Relaxed structures: SiSn

In SiSn, every Sn atom was replaced by Ga, Ge or Ta. Each began in the structure of SiSn, and the atoms and the lattice relaxed within its symmetry.

SiGa (I-4m2), unstable to distortion according to a learned potential, relaxed in PBE (VASP):
{"group": "I-4m2", "cell": {"a": 5.029, "c": 2.724}, "sites": [["Ga", "2a", 0, 0, 0], ["Si", "2c", 0, 0.5, 0.25]]}

SiTa (I-4m2), unstable to distortion according to a learned potential, relaxed in LDA (GPAW):
{"group": "I-4m2", "cell": {"a": 4.803, "c": 2.792}, "sites": [["Si", "2c", 0, 0.5, 0.25], ["Ta", "2a", 0, 0, 0]]}

SiGe (I-4m2), held on the lattice of SiSn, relaxed in PBE (VASP):
{"group": "I-4m2", "cell": {"a": 5.363, "c": 3.047}, "sites": [["Ge", "2a", 0, 0, 0], ["Si", "2c", 0, 0.5, 0.25]]}

SiGe (I-4m2), held on the lattice of SiSn, relaxed in LDA (GPAW):
{"group": "I-4m2", "cell": {"a": 5.264, "c": 2.971}, "sites": [["Ge", "2a", 0, 0, 0], ["Si", "2c", 0, 0.5, 0.25]]}
